Relaxed structures: Ti3TaGe2Si6

One point defect at a time was put into Ti3TaGe2Si6: Si vacancy (14-fold site); Ge vacancy; Si-on-Ge antisite. The perfect cell has 24 atoms. Its lattice was held, and the atoms relaxed.

A neutral Si vacancy (14-fold site) in Ti3TaGe2Si6 (C222), 24-atom cell, relaxed in r2SCAN:
23
Lattice="-4.1794 4.3033 4.843 4.1794 -4.3033 4.843 4.1794 4.3033 4.843" pbc="T T T"
Ta 0.002 0.009 2.421
Si -0.787 2.111 3.708
Ti 2.082 2.138 3.675
Si 1.289 -0.037 4.863
Ti -0.009 4.295 4.852
Si 5.027 -2.175 6.005
Si 0.727 2.141 5.993
Si 3.423 2.168 6.009
Ti 2.146 -2.147 6.058
Ge -1.371 4.34 7.21
Ge 1.354 4.335 7.239
Ta 0.015 0.043 7.272
Ge 2.826 -0.003 7.265
Ge 5.614 -0.044 7.261
Ti 2.051 2.152 8.429
Si 0.691 6.476 8.442
Si -0.778 2.158 8.492
Si 4.861 2.175 8.595
Si 1.372 0.013 9.689
Si 7.045 0.014 9.681
Ti 0.028 4.294 9.695
Si 2.884 4.271 9.741
Ti 2.044 6.451 10.903

A neutral Si vacancy (14-fold site) in Ti3TaGe2Si6 (C222), 24-atom cell, relaxed in PBEsol:
23
Lattice="-4.1495 4.2933 4.8221 4.1495 -4.2933 4.8221 4.1495 4.2933 4.8221" pbc="T T T"
Ta 0.005 0.009 2.409
Si -0.768 2.108 3.69
Ti 2.064 2.14 3.656
Si 1.311 -0.03 4.836
Ti -0.011 4.288 4.831
Si 4.991 -2.165 5.98
Ti 2.124 -2.143 6.033
Si 0.709 2.139 5.974
Si 3.415 2.159 5.984
Ta 0.01 0.03 7.236
Ge 2.803 -0.007 7.232
Ge 5.563 -0.028 7.237
Ge -1.358 4.346 7.173
Ge 1.356 4.317 7.215
Ti 2.041 2.142 8.395
Si 0.673 6.45 8.405
Si -0.76 2.156 8.452
Si 4.809 2.172 8.562
Si 1.367 0.006 9.64
Si 6.976 0.015 9.64
Si 2.85 4.247 9.701
Ti 0.026 4.281 9.652
Ti 2.037 6.439 10.855

A neutral Ge vacancy in Ti3TaGe2Si6 (C222), 24-atom cell, relaxed in r2SCAN:
23
Lattice="-4.1794 4.3033 4.843 4.1794 -4.3033 4.843 4.1794 4.3033 4.843" pbc="T T T"
Ta 0.059 0 2.422
Si -0.797 2.105 3.649
Ti 2.104 2.139 3.625
Si 1.307 0.007 4.857
Ti 4.17 0.009 4.88
Si 2.765 4.286 4.943
Si 4.957 -2.171 6.009
Si 0.775 2.143 6.03
Si 3.382 2.199 6.037
Ti -2.076 2.164 6.061
Ge 2.781 0 7.265
Ge 5.559 0 7.265
Ge -1.201 4.303 7.265
Ti 2.063 2.168 8.444
Si -0.719 2.146 8.536
Si 4.957 2.171 8.521
Si 0.775 6.463 8.499
Ti 4.17 -0.009 9.649
Si 2.765 4.32 9.586
Si 1.307 -0.007 9.672
Si 3.46 2.157 10.836
Ti 6.242 2.135 10.928
Ta 4.147 4.303 12.108

A neutral Ge vacancy in Ti3TaGe2Si6 (C222), 24-atom cell, relaxed in PBEsol:
23
Lattice="-4.1495 4.2933 4.8221 4.1495 -4.2933 4.8221 4.1495 4.2933 4.8221" pbc="T T T"
Ta 0.055 0 2.411
Si -0.765 2.11 3.638
Ti 2.088 2.134 3.608
Si 1.316 0.008 4.836
Ti 4.138 0.004 4.858
Si 2.729 4.27 4.925
Si 4.907 -2.163 5.984
Ti -2.061 2.16 6.036
Si 0.757 2.155 6.011
Si 3.385 2.183 6.006
Ge 2.759 0 7.233
Ge 5.524 0 7.233
Ge -1.186 4.293 7.233
Ti 2.047 2.17 8.405
Si -0.714 2.135 8.505
Si 4.907 2.163 8.482
Si 0.757 6.432 8.455
Si 2.729 4.317 9.541
Si 1.316 -0.008 9.63
Ti 4.138 -0.004 9.608
Si 3.435 2.158 10.784
Ti 6.196 2.123 10.884
Ta 4.121 4.293 12.055

A neutral Si-on-Ge antisite in Ti3TaGe2Si6 (C222), 24-atom cell, relaxed in r2SCAN:
24
Lattice="-4.1794 4.3033 4.843 4.1794 -4.3033 4.843 4.1794 4.3033 4.843" pbc="T T T"
Ti 2.089 2.153 3.636
Si -0.754 2.143 3.684
Si -2.847 4.297 4.835
Si 1.333 0.006 4.851
Ti 0.009 4.307 4.853
Si 2.821 4.297 4.86
Si 4.938 -2.167 6.009
Si 0.77 2.169 6.043
Si 3.426 2.16 6.002
Ge 2.81 0 7.265
Ge 5.55 0 7.265
Ge -1.345 4.303 7.265
Si 1.375 4.303 7.265
Ta 4.167 4.303 7.265
Si -0.758 2.135 8.526
Ti 2.083 2.164 8.469
Si 4.938 2.167 8.521
Si 0.77 6.438 8.486
Ti 0.009 4.3 9.676
Si 2.821 4.31 9.669
Si 3.421 2.168 10.846
Ti 6.262 2.14 10.903
Ti 2.089 6.454 10.894
Ta 4.177 4.303 12.108

A neutral Si-on-Ge antisite in Ti3TaGe2Si6 (C222), 24-atom cell, relaxed in PBEsol:
24
Lattice="-4.1495 4.2933 4.8221 4.1495 -4.2933 4.8221 4.1495 4.2933 4.8221" pbc="T T T"
Ti 2.075 2.148 3.619
Si -0.734 2.141 3.668
Si 1.34 0.006 4.829
Si -2.81 4.287 4.815
Ti 0.007 4.297 4.832
Si 2.786 4.287 4.838
Si 4.889 -2.158 5.984
Si 0.75 2.166 6.016
Si 3.416 2.152 5.977
Ge 2.787 0 7.233
Ge 5.514 0 7.233
Ge -1.342 4.293 7.233
Si 1.369 4.293 7.233
Ta 4.138 4.293 7.233
Ti 2.068 2.158 8.432
Si -0.74 2.134 8.488
Si 4.889 2.158 8.482
Si 0.75 6.421 8.45
Ti 0.007 4.29 9.634
Si 2.786 4.299 9.628
Si 3.409 2.16 10.801
Ti 2.075 6.439 10.848
Ti 6.218 2.135 10.856
Ta 4.147 4.293 12.055
